Hexagonal Tb3Eu2BSi3 from first principles

The starting structure is that of Tb5Si3C (P63/mcm), with the Tb on one of its sites replaced by Eu, and C replaced by B.

Method
VASP relaxed the atoms and the lattice in PBE+U, with PBE PAW potentials (B, Si, Eu, Tb_3), a 520 eV cutoff, Gaussian smearing of 0.1 eV, U = 6 eV on Eu f and 4×4×4 k-points along the computed cell's own vectors. The spins are collinear and spin–orbit coupling is left out, so no moment has an orbital part. An atom's moment is the part within a sphere round it, so the atoms' moments needn't add up to the cell's. In a test, a search of spin orders like the one below ended with antiparallel spins for three in four known antiferromagnets, and with parallel ones for seven in eight ferromagnets.

Computing times, on virtual CPUs of a shared Intel Xeon server
Method | k-points | Work | Runs | Total CPU time
PBE+U (VASP) | 4×4×4 | 1 cell of 18 atoms, relaxed | 7 | 14 h
A total includes any relaxation, mostly from another method's geometry, and further runs for band edges, spin states, other properties or references, whose cells and meshes can differ.

The 4f electrons of Tb are frozen in the core, as in Tb³⁺, so no computed moment includes theirs. By Hund's rules the free ion has 9 μB, from spin and orbit together, and a crystal's field can lower that. The PBE+U formation energy is against the pure elements, each relaxed by the same method, and has no fitted corrections. In a test on known compounds, such values lay typically 0.05 eV per atom from measured enthalpies, and over 0.18 in one case of ten. It doesn't show whether the crystal is stable against other compounds.

Results
Property | Method and value
Net spin moment of the 18-atom cell, without the 4f electrons of Tb | PBE+U gives 0.00 μB
Formation energy | PBE+U gives −0.341 eV/atom
Volume | PBE+U gives 24.10 Å³ per atom

In PBE+U the state given has antiparallel spins that cancel, and no gap or one of under 0.1 eV. Its spins started with sizes of 7 μB on Eu. The crystal was first relaxed from a start with parallel spins, and two other patterns of signs were then tried at that geometry. The lower lay 5 meV per atom of Eu below the first state, so it was relaxed in its turn and is the one given. The first had parallel spins, with a net moment of 28.68 μB for this cell. So small a difference leaves the true order open. The relaxation kept the symmetry of the atoms and their starting spins. Any distortions of under 0.02 Å were then averaged out.

Structure
The crystal is hexagonal (P63/mcm). Its 18-atom cell in fractional coordinates:
a, b, c = 8.828, 8.828, 6.428 Å; α, β, γ = 90°, 90°, 120°
B 0 0 0.5
B 0 0 0
Si 0.3852 0 0.25
Si 0 0.3852 0.25
Si 0.6148 0.6148 0.25
Si 0.6148 0 0.75
Si 0 0.6148 0.75
Si 0.3852 0.3852 0.75
Eu 0.3333 0.6667 0.5
Eu 0.6667 0.3333 0.5
Eu 0.6667 0.3333 0
Eu 0.3333 0.6667 0
Tb 0.7597 0 0.25
Tb 0 0.7597 0.25
Tb 0.2403 0.2403 0.25
Tb 0.2403 0 0.75
Tb 0 0.2403 0.75
Tb 0.7597 0.7597 0.75

Spin moments in μB, without the 4f electrons of Tb, in the same order of atoms:
PBE+U: 0.00 0.00 0.00 0.00 0.00 0.00 0.00 0.00 6.73 −6.73 −6.73 6.73 0.00 0.00 0.00 0.00 0.00 0.00